Relaxed structures: RhAl

In RhAl, every Al atom was replaced by Cu, Ru, Ag or Pt. Each began in the structure of RhAl, and the atoms and the lattice relaxed within its symmetry.

RhAl (Pm-3m), relaxed in MS-PBEl (VASP):
{"group": "Pm-3m", "cell": {"a": 2.983}, "sites": [["Al", "1b", 0.5, 0.5, 0.5], ["Rh", "1a", 0, 0, 0]]}

RhAl (Pm-3m), relaxed in HSE12 (our DFT code):
{"group": "Pm-3m", "cell": {"a": 2.963}, "sites": [["Al", "1b", 0.5, 0.5, 0.5], ["Rh", "1a", 0, 0, 0]]}

RhAl (Pm-3m), relaxed in optB88-vdW (SIESTA):
{"group": "Pm-3m", "cell": {"a": 3.018}, "sites": [["Al", "1b", 0.5, 0.5, 0.5], ["Rh", "1a", 0, 0, 0]]}

RhCu (Pm-3m), spin-polarized, unstable to distortion according to a learned potential, relaxed in rVV10 (VASP):
{"group": "Pm-3m", "cell": {"a": 3.004}, "sites": [["Cu", "1b", 0.5, 0.5, 0.5], ["Rh", "1a", 0, 0, 0]]}

RhCu (Pm-3m), spin-polarized, unstable to distortion according to a learned potential, relaxed in MS-PBEl (VASP):
{"group": "Pm-3m", "cell": {"a": 2.94}, "sites": [["Cu", "1b", 0.5, 0.5, 0.5], ["Rh", "1a", 0, 0, 0]]}

RhCu (Pm-3m), spin-polarized, unstable to distortion according to a learned potential, relaxed in TPSS (VASP):
{"group": "Pm-3m", "cell": {"a": 2.948}, "sites": [["Cu", "1b", 0.5, 0.5, 0.5], ["Rh", "1a", 0, 0, 0]]}

RhCu (Pm-3m), spin-polarized, unstable to distortion according to a learned potential, relaxed in HSE06 (our DFT code):
{"group": "Pm-3m", "cell": {"a": 2.955}, "sites": [["Cu", "1b", 0.5, 0.5, 0.5], ["Rh", "1a", 0, 0, 0]]}

RhCu (Pm-3m), spin-polarized, unstable to distortion according to a learned potential, relaxed in HSE12 (our DFT code):
{"group": "Pm-3m", "cell": {"a": 2.952}, "sites": [["Cu", "1b", 0.5, 0.5, 0.5], ["Rh", "1a", 0, 0, 0]]}

RhRu (Pm-3m), spin-polarized, unstable to distortion according to a learned potential, relaxed in r2SCAN (our DFT code):
{"group": "Pm-3m", "cell": {"a": 3.067}, "sites": [["Rh", "1a", 0, 0, 0], ["Ru", "1b", 0.5, 0.5, 0.5]]}

RhRu (Pm-3m), spin-polarized, unstable to distortion according to a learned potential, relaxed in rVV10 (VASP) (doubtful):
{"group": "Pm-3m", "cell": {"a": 3.094}, "sites": [["Rh", "1a", 0, 0, 0], ["Ru", "1b", 0.5, 0.5, 0.5]]}

RhRu (Pm-3m), spin-polarized, unstable to distortion according to a learned potential, relaxed in MS-PBEl (VASP) (doubtful):
{"group": "Pm-3m", "cell": {"a": 3.042}, "sites": [["Rh", "1a", 0, 0, 0], ["Ru", "1b", 0.5, 0.5, 0.5]]}

RhRu (Pm-3m), spin-polarized, unstable to distortion according to a learned potential, relaxed in TPSS (VASP):
{"group": "Pm-3m", "cell": {"a": 3.049}, "sites": [["Rh", "1a", 0, 0, 0], ["Ru", "1b", 0.5, 0.5, 0.5]]}

RhRu (Pm-3m), spin-polarized, unstable to distortion according to a learned potential, relaxed in HSE06 (our DFT code) (doubtful):
{"group": "Pm-3m", "cell": {"a": 3.122}, "sites": [["Rh", "1a", 0, 0, 0], ["Ru", "1b", 0.5, 0.5, 0.5]]}

RhRu (Pm-3m), spin-polarized, unstable to distortion according to a learned potential, relaxed in HSE12 (our DFT code) (doubtful):
{"group": "Pm-3m", "cell": {"a": 3.126}, "sites": [["Rh", "1a", 0, 0, 0], ["Ru", "1b", 0.5, 0.5, 0.5]]}

RhRu (Pm-3m), spin-polarized, unstable to distortion according to a learned potential, relaxed in optB88-vdW (SIESTA):
{"group": "Pm-3m", "cell": {"a": 3.075}, "sites": [["Rh", "1a", 0, 0, 0], ["Ru", "1b", 0.5, 0.5, 0.5]]}

RhAg (Pm-3m), spin-polarized, unstable to distortion according to a learned potential, relaxed in r2SCAN (our DFT code):
{"group": "Pm-3m", "cell": {"a": 3.152}, "sites": [["Ag", "1b", 0.5, 0.5, 0.5], ["Rh", "1a", 0, 0, 0]]}

RhAg (Pm-3m), spin-polarized, unstable to distortion according to a learned potential, relaxed in PBEsol (Quantum ESPRESSO):
{"group": "Pm-3m", "cell": {"a": 3.126}, "sites": [["Ag", "1b", 0.5, 0.5, 0.5], ["Rh", "1a", 0, 0, 0]]}

RhAg (Pm-3m), spin-polarized, unstable to distortion according to a learned potential, relaxed in rVV10 (VASP):
{"group": "Pm-3m", "cell": {"a": 3.209}, "sites": [["Ag", "1b", 0.5, 0.5, 0.5], ["Rh", "1a", 0, 0, 0]]}

RhAg (Pm-3m), spin-polarized, unstable to distortion according to a learned potential, relaxed in MS-PBEl (VASP):
{"group": "Pm-3m", "cell": {"a": 3.144}, "sites": [["Ag", "1b", 0.5, 0.5, 0.5], ["Rh", "1a", 0, 0, 0]]}

RhAg (Pm-3m), spin-polarized, unstable to distortion according to a learned potential, relaxed in TPSS (VASP):
{"group": "Pm-3m", "cell": {"a": 3.148}, "sites": [["Ag", "1b", 0.5, 0.5, 0.5], ["Rh", "1a", 0, 0, 0]]}

RhAg (Pm-3m), spin-polarized, unstable to distortion according to a learned potential, relaxed in HSE06 (our DFT code):
{"group": "Pm-3m", "cell": {"a": 3.156}, "sites": [["Ag", "1b", 0.5, 0.5, 0.5], ["Rh", "1a", 0, 0, 0]]}

RhAg (Pm-3m), spin-polarized, unstable to distortion according to a learned potential, relaxed in HSE12 (our DFT code):
{"group": "Pm-3m", "cell": {"a": 3.154}, "sites": [["Ag", "1b", 0.5, 0.5, 0.5], ["Rh", "1a", 0, 0, 0]]}

RhAg (Pm-3m), spin-polarized, unstable to distortion according to a learned potential, relaxed in optB88-vdW (SIESTA):
{"group": "Pm-3m", "cell": {"a": 3.189}, "sites": [["Ag", "1b", 0.5, 0.5, 0.5], ["Rh", "1a", 0, 0, 0]]}

RhPt (Pm-3m), unstable to distortion according to a learned potential, relaxed in rVV10 (VASP):
{"group": "Pm-3m", "cell": {"a": 3.154}, "sites": [["Pt", "1b", 0.5, 0.5, 0.5], ["Rh", "1a", 0, 0, 0]]}

RhPt (Pm-3m), unstable to distortion according to a learned potential, relaxed in MS-PBEl (VASP):
{"group": "Pm-3m", "cell": {"a": 3.08}, "sites": [["Pt", "1b", 0.5, 0.5, 0.5], ["Rh", "1a", 0, 0, 0]]}

RhPt (Pm-3m), unstable to distortion according to a learned potential, relaxed in TPSS (VASP):
{"group": "Pm-3m", "cell": {"a": 3.098}, "sites": [["Pt", "1b", 0.5, 0.5, 0.5], ["Rh", "1a", 0, 0, 0]]}

RhPt (Pm-3m), unstable to distortion according to a learned potential, relaxed in HSE12 (our DFT code):
{"group": "Pm-3m", "cell": {"a": 3.075}, "sites": [["Pt", "1b", 0.5, 0.5, 0.5], ["Rh", "1a", 0, 0, 0]]}

RhPt (Pm-3m), unstable to distortion according to a learned potential, relaxed in optB88-vdW (SIESTA):
{"group": "Pm-3m", "cell": {"a": 3.128}, "sites": [["Pt", "1b", 0.5, 0.5, 0.5], ["Rh", "1a", 0, 0, 0]]}

RhRu (Pm-3m), held on the lattice of RhAl, relaxed in r2SCAN (our DFT code):
{"group": "Pm-3m", "cell": {"a": 2.978}, "sites": [["Rh", "1a", 0, 0, 0], ["Ru", "1b", 0.5, 0.5, 0.5]]}

RhRu (Pm-3m), held on the lattice of RhAl, relaxed in PBEsol (Quantum ESPRESSO):
{"group": "Pm-3m", "cell": {"a": 2.973}, "sites": [["Rh", "1a", 0, 0, 0], ["Ru", "1b", 0.5, 0.5, 0.5]]}

RhRu (Pm-3m), held on the lattice of RhAl, relaxed in rVV10 (VASP):
{"group": "Pm-3m", "cell": {"a": 3.021}, "sites": [["Rh", "1a", 0, 0, 0], ["Ru", "1b", 0.5, 0.5, 0.5]]}

RhRu (Pm-3m), held on the lattice of RhAl, relaxed in MS-PBEl (VASP):
{"group": "Pm-3m", "cell": {"a": 2.983}, "sites": [["Rh", "1a", 0, 0, 0], ["Ru", "1b", 0.5, 0.5, 0.5]]}

RhRu (Pm-3m), held on the lattice of RhAl, relaxed in TPSS (VASP):
{"group": "Pm-3m", "cell": {"a": 2.988}, "sites": [["Rh", "1a", 0, 0, 0], ["Ru", "1b", 0.5, 0.5, 0.5]]}

RhRu (Pm-3m), held on the lattice of RhAl, relaxed in HSE06 (our DFT code):
{"group": "Pm-3m", "cell": {"a": 2.969}, "sites": [["Rh", "1a", 0, 0, 0], ["Ru", "1b", 0.5, 0.5, 0.5]]}

RhRu (Pm-3m), held on the lattice of RhAl, relaxed in HSE12 (our DFT code):
{"group": "Pm-3m", "cell": {"a": 2.963}, "sites": [["Rh", "1a", 0, 0, 0], ["Ru", "1b", 0.5, 0.5, 0.5]]}

RhRu (Pm-3m), held on the lattice of RhAl, relaxed in optB88-vdW (SIESTA):
{"group": "Pm-3m", "cell": {"a": 3.018}, "sites": [["Rh", "1a", 0, 0, 0], ["Ru", "1b", 0.5, 0.5, 0.5]]}
